Relaxed structures: InAlPAs

In InAlPAs, one Al atom in 9 was replaced by Mg, Fe or Pb. All runs used one cell of 36 atoms, in which the atoms and the lattice relaxed.

InAlPAs (P3m1), relaxed in PBEsol (VASP):
{"group": "P3m1", "cell": {"a": 4.064, "c": 6.726}, "sites": [["Al", "1b", "1/3", "2/3", 0.0083], ["As", "1b", "1/3", "2/3", 0.6433], ["In", "1a", 0, 0, 0.4888], ["P", "1a", 0, 0, 0.1096]]}

InAlPAs (P3m1), relaxed in SCAN (VASP):
{"group": "P3m1", "cell": {"a": 4.065, "c": 6.725}, "sites": [["Al", "1b", "1/3", "2/3", 0.9932], ["As", "1b", "1/3", "2/3", 0.3573], ["In", "1a", 0, 0, 0.5093], ["P", "1a", 0, 0, 0.8903]]}

Mg substituting for Al in InAlPAs (P3m1), 1 in 9, relaxed in PBEsol (VASP):
{"group": "R3m", "cell": {"a": 12.183, "c": 20.317}, "sites": [["Al", "3a", 0, 0, 0.1082], ["Al", "3a", 0, 0, 0.4423], ["Al", "18c", 0.001, 0.3317, 0.4407], ["As", "3a", 0, 0, 0.23], ["As", "3a", 0, 0, 0.5643], ["As", "3a", 0, 0, 0.898], ["As", "18c", 0.0023, 0.3348, 0.5624], ["In", "9b", 0.2198, 0.1099, 0.9512], ["In", "9b", 0.2204, 0.4408, 0.2822], ["In", "9b", 0.2217, 0.4434, 0.9489], ["Mg", "3a", 0, 0, 0.7706], ["P", "9b", 0.2166, 0.4331, 0.4059], ["P", "9b", 0.2216, 0.4431, 0.743], ["P", "9b", 0.2222, 0.4444, 0.0746]]}

Fe substituting for Al in InAlPAs (P3m1), 1 in 9, spin-polarized, relaxed in PBEsol (VASP):
{"group": "R3m", "cell": {"a": 12.143, "c": 20.179}, "sites": [["Al", "3a", 0, 0, 0.4419], ["Al", "3a", 0, 0, 0.7754], ["Al", "18c", 0.0014, 0.3337, 0.7746], ["As", "3a", 0, 0, 0.2203], ["As", "3a", 0, 0, 0.5635], ["As", "3a", 0, 0, 0.8971], ["As", "18c", 0.0002, 0.334, 0.5633], ["Fe", "3a", 0, 0, 0.1033], ["In", "9b", 0.2179, 0.1089, 0.2816], ["In", "9b", 0.222, 0.4439, 0.2821], ["In", "9b", 0.222, 0.111, 0.9508], ["P", "9b", 0.2189, 0.1094, 0.0765], ["P", "9b", 0.222, 0.111, 0.4078], ["P", "9b", 0.2222, 0.1111, 0.7415]]}

Pb substituting for Al in InAlPAs (P3m1), 1 in 9, relaxed in PBEsol (VASP):
{"group": "R3m", "cell": {"a": 12.312, "c": 20.237}, "sites": [["Al", "3a", 0, 0, 0.4406], ["Al", "3a", 0, 0, 0.777], ["Al", "18c", 0.0043, 0.3345, 0.4416], ["As", "3a", 0, 0, 0.2416], ["As", "3a", 0, 0, 0.563], ["As", "3a", 0, 0, 0.8996], ["As", "18c", 0.0012, 0.3359, 0.8963], ["In", "9b", 0.2198, 0.4397, 0.6119], ["In", "9b", 0.2199, 0.4397, 0.9502], ["In", "9b", 0.2213, 0.1106, 0.6148], ["P", "9b", 0.2091, 0.4183, 0.737], ["P", "9b", 0.2214, 0.1107, 0.7414], ["P", "9b", 0.2214, 0.4429, 0.0762], ["Pb", "3a", 0, 0, 0.1063]]}

Pb substituting for Al in InAlPAs (P3m1), 1 in 9, relaxed in SCAN (VASP):
{"group": "R3m", "cell": {"a": 12.31, "c": 20.253}, "sites": [["Al", "3a", 0, 0, 0.1078], ["Al", "3a", 0, 0, 0.4438], ["Al", "18c", 0.0047, 0.3348, 0.1085], ["As", "3a", 0, 0, 0.2298], ["As", "3a", 0, 0, 0.5665], ["As", "3a", 0, 0, 0.9089], ["As", "18c", 0.0009, 0.3322, 0.8962], ["In", "9b", 0.2197, 0.4393, 0.6167], ["In", "9b", 0.2197, 0.4394, 0.2789], ["In", "9b", 0.2219, 0.111, 0.2804], ["P", "9b", 0.2088, 0.4176, 0.4039], ["P", "9b", 0.2213, 0.4427, 0.7429], ["P", "9b", 0.2216, 0.1108, 0.4076], ["Pb", "3a", 0, 0, 0.7739]]}
